Relaxed structures: WMoS4

In WMoS4, one W atom in 4 was replaced by Sc, V or Ta. All runs used one cell of 24 atoms, in which the atoms and the lattice relaxed.

Sc substituting for W in WMoS4 (P-6m2), 1 in 4, spin-polarized, relaxed in r2SCAN+D3(BJ) (VASP):
{"group": "P-6m2", "cell": {"a": 6.449, "c": 12.216}, "sites": [["Mo", "1d", "1/3", "2/3", 0.5], ["Mo", "3k", 0.3334, 0.1667, 0.5], ["S", "2g", 0, 0, 0.3744], ["S", "2h", "1/3", "2/3", 0.1231], ["S", "6n", 0.3448, 0.1724, 0.1287], ["S", "6n", 0.5, 0, 0.3743], ["Sc", "1a", 0, 0, 0], ["W", "3j", 0.5049, 0.0097, 0]]}

Sc substituting for W in WMoS4 (P-6m2), 1 in 4, spin-polarized, relaxed in PBE+D3(BJ) (VASP):
{"group": "P-6m2", "cell": {"a": 6.405, "c": 11.972}, "sites": [["Mo", "1d", "1/3", "2/3", 0.5], ["Mo", "3k", 0.3333, 0.1667, 0.5], ["S", "2g", 0, 0, 0.3709], ["S", "2h", "1/3", "2/3", 0.1272], ["S", "6n", 0.3439, 0.1719, 0.1325], ["S", "6n", 0.5001, 0.0001, 0.3708], ["Sc", "1a", 0, 0, 0], ["W", "3j", 0.5041, 0.0082, 0]]}

V substituting for W in WMoS4 (P-6m2), 1 in 4, relaxed in r2SCAN+D3(BJ) (VASP):
{"group": "P-6m2", "cell": {"a": 6.352, "c": 12.169}, "sites": [["Mo", "1d", "1/3", "2/3", 0.5], ["Mo", "3k", 0.3333, 0.1667, 0.5], ["S", "2g", 0, 0, 0.3727], ["S", "2h", "1/3", "2/3", 0.127], ["S", "6n", 0.3272, 0.1636, 0.1245], ["S", "6n", 0.5001, 0.0001, 0.3726], ["V", "1a", 0, 0, 0], ["W", "3j", 0.5003, 0.0006, 0]]}

V substituting for W in WMoS4 (P-6m2), 1 in 4, relaxed in PBE+D3(BJ) (VASP):
{"group": "P-6m2", "cell": {"a": 6.313, "c": 11.925}, "sites": [["Mo", "1d", "1/3", "2/3", 0.5], ["Mo", "3k", 0.3333, 0.1667, 0.5], ["S", "2g", 0, 0, 0.3692], ["S", "2h", "1/3", "2/3", 0.1309], ["S", "6n", 0.3267, 0.1633, 0.1282], ["S", "6n", 0.5001, 0.0002, 0.3691], ["V", "1a", 0, 0, 0], ["W", "3j", 0.5002, 0.0005, 0]]}

Ta substituting for W in WMoS4 (P-6m2), 1 in 4, relaxed in r2SCAN+D3(BJ) (VASP):
{"group": "P-6m2", "cell": {"a": 6.393, "c": 12.2}, "sites": [["Mo", "1d", "1/3", "2/3", 0.5], ["Mo", "3k", 0.3334, 0.1667, 0.5], ["S", "2g", 0, 0, 0.3736], ["S", "2h", "1/3", "2/3", 0.1259], ["S", "6n", 0.3376, 0.1688, 0.1276], ["S", "6n", 0.5, 0.0001, 0.3735], ["Ta", "1a", 0, 0, 0], ["W", "3j", 0.5004, 0.0009, 0]]}

Ta substituting for W in WMoS4 (P-6m2), 1 in 4, relaxed in PBE+D3(BJ) (VASP):
{"group": "P-6m2", "cell": {"a": 6.354, "c": 11.955}, "sites": [["Mo", "1d", "1/3", "2/3", 0.5], ["Mo", "3k", 0.3334, 0.1667, 0.5], ["S", "2g", 0, 0, 0.3701], ["S", "2h", "1/3", "2/3", 0.1298], ["S", "6n", 0.3376, 0.1688, 0.1315], ["S", "6n", 0.5, 0.0001, 0.3701], ["Ta", "1a", 0, 0, 0], ["W", "3j", 0.5005, 0.0009, 0]]}
